Computed properties of CaMg2CdTeSe3 (Immm)

CaMg2CdTeSe3 was built from CaMg2MnSe4 (I4/mmm) by replacing Mn by Cd, then replacing 25% of the Se by Te in an ordered pattern.

Structure relaxed by PBEsol in the program VASP. Relaxed separately: the hybrid HSE06 (VASP), the machine-learned potential PET-MAD-S 1.6 and r2SCAN (GPAW).

Computing times, on virtual CPUs of a shared Intel Xeon server
Method | k-points | One run
PBEsol (VASP) | 6×6×6 | not given
r2SCAN (GPAW) | 6×6×6 | 5.9 min on 8 CPUs
rMS-RPBEl (VASP) | 6×6×6 | not given
r2SCANh (VASP) | 3×3×3 | not given
HSE06 (VASP) | 3×3×3 | not given
PET-MAD-S 1.6 | n/a | under 1 s on 1 CPU
One run is the wall time to compute the 8-atom cell from scratch, at fixed geometry with those k-points, plus any analysis of its bands, orbitals and charges, which differs between methods. Semilocal runs correct the energies, forces and stresses of r2SCANh (VASP) and HSE06 (VASP) for a coarse k-mesh, and a single run's time leaves them out.

A machine-learned potential finds that this structure, once disturbed, distorts and gains at least 18 meV per atom. Spin-orbit coupling is left out of the properties listed below, though the crystal holds Te. The HSE06 k-mesh is coarse, which can put its gap about 0.05 eV off.

The crystal is orthorhombic (Immm). Its primitive cell in extended XYZ format, in Å:
8
Lattice="-2.8609 2.9373 5.663 2.8609 -2.9373 5.663 2.8609 2.9373 -5.663" pbc="T T T"
Mg 0 2.937 2.969
Mg 2.861 0 2.694
Ca 0 0 0
Cd 0 0 5.663
Te 0 2.937 0
Se 2.861 0 0
Se 0 0 2.902
Se 0 0 8.424

Ca has 4 Se at 2.86 to 2.90 and 2 Te at 2.94 Å; Mg has 5 Se at 2.69 to 2.94 and 1 Te at 2.97 Å; Cd has 4 Se at 2.76 to 2.94 and 2 Te at 2.86 Å.

Property | PBEsol | HSE06 | PET-MAD-S 1.6 | r2SCAN
Band gap (eV) | 0.69 | 1.53 | n/a | 1.19
Formation energy (eV/atom) | −1.091 | −1.229 | −1.303 | −1.290
Volume per atom (Å³) | 23.79 | 24.28 | 24.30 | 24.37
Bulk modulus (GPa) | 58 | n/a | n/a | n/a
Harmonic-mean electron mass (m_e) | 0.296 | 0.299 | n/a | 0.314
Harmonic-mean hole mass (m_e) | 0.46 | 0.49 | n/a | 0.51
Shear modulus (GPa) | 32 | n/a | n/a | n/a

In PBEsol the gap is indirect; the valence edge is mainly Se p and Te p.

At 0 K, PBEsol finds it unstable, with imaginary vibration at the zone centre (down to 44i cm⁻¹).